Relaxed structures: In3Cu5O4

In In3Cu5O4, every Cu atom was replaced by Na, Ag or Au. Each began in the structure of In3Cu5O4, and the atoms and the lattice relaxed within its symmetry.

In3Cu5O4 (Cm), unstable to distortion according to a learned potential, relaxed in rev-vdW-DF2 (VASP):
{"group": "Cm", "cell": {"a": 5.988, "b": 6.26, "c": 10.327, "beta": 90.76}, "sites": [["Cu", "2a", 0.2299, 0.5, 0.4152], ["Cu", "2a", 0.2442, 0, 0.4162], ["Cu", "2a", 0.2766, 0.5, 0.7928], ["Cu", "4b", 0.4852, 0.2451, 0.6098], ["In", "2a", 0.3506, 0, 0.9106], ["In", "4b", 0.4802, 0.2638, 0.1515], ["O", "2a", 0.003, 0, 0.9086], ["O", "2a", 0.484, 0, 0.3064], ["O", "2a", 0.4886, 0.5, 0.5159], ["O", "2a", 0.4922, 0, 0.7115]]}

In3Na5O4 (Cm), unstable to distortion according to a learned potential, relaxed in rev-vdW-DF2 (VASP):
{"group": "Cm", "cell": {"a": 7.034, "b": 7.283, "c": 10.212, "beta": 97.34}, "sites": [["In", "2a", 0.3431, 0, 0.8858], ["In", "4b", 0.4054, 0.2289, 0.1444], ["Na", "2a", 0.2394, 0.5, 0.3718], ["Na", "2a", 0.2648, 0.5, 0.8693], ["Na", "2a", 0.3037, 0, 0.4663], ["Na", "4b", 0.0311, 0.2019, 0.6558], ["O", "2a", 0.0042, 0, 0.4924], ["O", "2a", 0.0563, 0, 0.8259], ["O", "2a", 0.4372, 0, 0.275], ["O", "2a", 0.4783, 0, 0.7131]]}

In3Ag5O4 (Cm), unstable to distortion according to a learned potential, relaxed in rev-vdW-DF2 (VASP):
{"group": "Cm", "cell": {"a": 6.518, "b": 6.759, "c": 10.541, "beta": 95.42}, "sites": [["Ag", "2a", 0.219, 0, 0.8196], ["Ag", "2a", 0.2363, 0.5, 0.3972], ["Ag", "2a", 0.2561, 0, 0.3907], ["Ag", "4b", 0.0198, 0.259, 0.616], ["In", "2a", 0.1691, 0.5, 0.928], ["In", "4b", 0.0416, 0.2306, 0.1422], ["O", "2a", 0.0106, 0.5, 0.738], ["O", "2a", 0.0175, 0, 0.5089], ["O", "2a", 0.4794, 0, 0.2622], ["O", "2a", 0.4892, 0.5, 0.9389]]}
